Trigonal Cu2SnMoS6 from first principles

The starting structure is that of LiAsO3 (R-3), with O replaced by S and As replaced by equal parts of Sn and Mo and Li replaced by Cu in one ordered arrangement.

PBE: plane-wave DFT (VASP), gave the structure

Computing times, on virtual CPUs of a shared server
Method | k-points | One run
PBE (VASP) | 6×6×6 | 3 min on 4 CPUs
r2SCAN (VASP) | 6×6×6 | 8 min on 6 CPUs
One run is the wall time to compute the 10-atom cell from scratch, at fixed geometry with those k-points, plus any analysis of its bands, orbitals and charges, which differs between methods.

The density of states is a broadened average over interpolated bands, and can be 20% or more from the value at the Fermi level itself. The formation energy's elemental references include the S8 molecule.

The crystal is trigonal (R3). Its primitive cell in extended XYZ format, in Å:
10
Lattice="3.1352 -1.8101 -5.7693 -3.1352 -1.8101 -5.7693 0 3.6202 -5.7693" pbc="T T T"
S 0.927 -2.091 -7.318
S -2.274 0.243 -7.318
S -1.063 -1.725 -10.208
S -0.963 1.783 -10.208
S 2.026 -0.058 -10.208
S 1.348 1.848 -7.318
Cu 0 0 -14.94
Cu 0 0 -1.604
Mo 0 0 -11.215
Sn 0 0 -6.202

Formation energy (eV/atom): PBE gives −0.277
Volume per atom (Å³): PBE gives 19.65
Density of states at E_F (states/eV per atom): PBE gives 0.33

It has no band gap in PBE, and the states at the Fermi level are mainly S p and Cu d. The machine-learned potential PET-OMAD-S has no result, as it relaxes the crystal to another structure.